Magnetic moments of Mn5Ga3B (P63/mcm)

The starting structure is that of Ti5Si3C (P63/mcm), with Ti replaced by Mn, Si replaced by Ga, and C replaced by B.

Method
VASP relaxed the atoms and the lattice in PBE, with PBE PAW potentials (B, Mn_pv, Ga_d), a 520 eV cutoff, Gaussian smearing of 0.1 eV and 4×4×5 k-points along the computed cell's own vectors. The spins are collinear and spin–orbit coupling is left out, so no moment has an orbital part. An atom's moment is the part within a sphere round it, so the atoms' moments needn't add up to the cell's. In a test, such moments on V to Ni lay typically 0.2 to 0.4 μB from measured ordered moments. In a test, a search of spin orders like the one below ended with antiparallel spins for three in four known antiferromagnets, and with parallel ones for seven in eight ferromagnets.

Computing times, on virtual CPUs of a shared Intel Xeon server
Method | k-points | Work | Runs | Total CPU time
PBE (VASP) | 4×4×5 | 1 cell of 18 atoms, relaxed | 5 | 9 h
A total includes any relaxation, mostly from another method's geometry, and further runs for band edges, spin states, other properties or references, whose cells and meshes can differ.

The PBE formation energy is against the pure elements, each relaxed by the same method, and has no fitted corrections. In a test on known compounds, such values lay typically 0.05 eV per atom from measured enthalpies, and over 0.18 in one case of ten. It doesn't show whether the crystal is stable against other compounds.

Structure
The crystal is hexagonal (P63/mcm). Its 18-atom cell in POSCAR format:
Mn5Ga3B
1.0
7.1796 0 0
-3.5898 6.2177 0
0 0 5.0095
B Mn Ga
2 10 6
Direct
0 0 0
0 0 0.5
0.3333 0.6667 0
0.6667 0.3333 0
0.6667 0.3333 0.5
0.3333 0.6667 0.5
0.2333 0 0.25
0.7667 0 0.75
0 0.2333 0.25
0 0.7667 0.75
0.7667 0.7667 0.25
0.2333 0.2333 0.75
0.5985 0 0.25
0.4015 0 0.75
0 0.5985 0.25
0 0.4015 0.75
0.4015 0.4015 0.25
0.5985 0.5985 0.75

Spin moments in μB, in the same order of atoms:
PBE: −0.19 −0.19 2.54 2.54 2.54 2.54 2.44 2.44 2.44 2.44 2.44 2.44 −0.14 −0.14 −0.14 −0.14 −0.14 −0.14

Results
Net spin moment of the 18-atom cell: PBE gives 23.47 μB
Formation energy: PBE gives −0.115 eV/atom
Volume: PBE gives 12.42 Å³ per atom

In PBE the state given has parallel spins, and no gap or one of under 0.1 eV. Its spins started with sizes of 4 μB on Mn. The crystal was first relaxed from a start with parallel spins, and two other patterns of signs were then tried at that geometry. The first state is the one given. The nearest other had antiparallel spins that cancel, and lay 157 meV per atom of Mn above it. An order that wasn't tried may lie lower. The relaxation kept the symmetry of the atoms and their starting spins. Any distortions of under 0.02 Å were then averaged out.